Crystal record: Tm2V2O7 (Fd-3m)

The starting structure is Materials Project mp-19036.

VASP relaxed the atoms and the lattice in PBE+U, with PBE PAW potentials (O, V_pv, Tm_3), a 520 eV cutoff, Gaussian smearing of 0.05 eV, U = 3.25 eV on V d and 4×4×4 k-points along the computed cell's own vectors. r2SCAN was run once at that geometry, with no U, from the same starting spins. The spins are collinear and spin–orbit coupling is left out, so no moment has an orbital part. An atom's moment is the part within a sphere round it, so the atoms' moments needn't add up to the cell's. In a test, such moments on V to Ni lay typically 0.2 to 0.4 μB from measured ordered moments. In a test, a search of spin orders like the one below ended with antiparallel spins for three in four known antiferromagnets, and with parallel ones for seven in eight ferromagnets.

Computing times, on virtual CPUs of a shared Intel Xeon server
Method | k-points | Work | Runs | Total CPU time
PBE+U (VASP) | 4×4×4 | 1 cell of 22 atoms, relaxed | 4 | 61 min
r2SCAN (VASP) | 4×4×4 | 1 cell of 22 atoms, fixed geometry | 1 | 27 min
A total includes any relaxation, mostly from another method's geometry, and further runs for band edges, spin states, other properties or references, whose cells and meshes can differ.

The 4f electrons of Tm are frozen in the core, as in Tm³⁺, so no computed moment includes theirs. By Hund's rules the free ion has 7 μB, from spin and orbit together, and a crystal's field can lower that. The PBE+U formation energy is against the pure elements, each relaxed by the same method but with no U on V. It includes the fitted corrections of Wang et al. (2021) that the Materials Project uses: −0.687 eV for each O and −1.700 eV for each V. In a test on known compounds, such values lay typically 0.05 eV per atom from measured enthalpies, and over 0.18 in one case of ten. It doesn't show whether the crystal is stable against other compounds.

The crystal is cubic, Fd-3m (No. 227, origin choice 1), with a = 10.030 Å. These and the sites are of the conventional cell, and the computed one has 22 atoms.

Element | Site | Position | Spin moment in PBE+U, without the 4f electrons of Tm (μB) | Spin moment in r2SCAN, without the 4f electrons of Tm (μB)
O | 8a | 0, 0, 0 | 0.00 | 0.00
O | 48f | 0, 0, 0.2916 | −0.03 | −0.03
V | 16d | 0.1250, 0.1250, 0.6250 | 1.04 | 1.02
Tm | 16c | 0.1250, 0.1250, 0.1250 | 0.01 | 0.01

Net spin moment of the 22-atom cell, without the 4f electrons of Tm: PBE+U gives 4.00 μB, r2SCAN gives 4.00 μB
Formation energy: PBE+U gives −3.264 eV/atom
Volume: PBE+U gives 11.46 Å³ per atom

In PBE+U the state given has parallel spins, and a gap at the computed k-points. Its spins started with sizes of 3 μB on V. The crystal was first relaxed from a start with parallel spins, and two other patterns of signs were then tried at that geometry. The first state is the one given. The nearest other had antiparallel spins that don't cancel, with a net moment of 2.00 μB for this cell, and lay 8 meV per atom of V above it. So small a difference leaves the true order open. The relaxation kept the symmetry of the atoms and their starting spins. Any distortions of under 0.02 Å were then averaged out.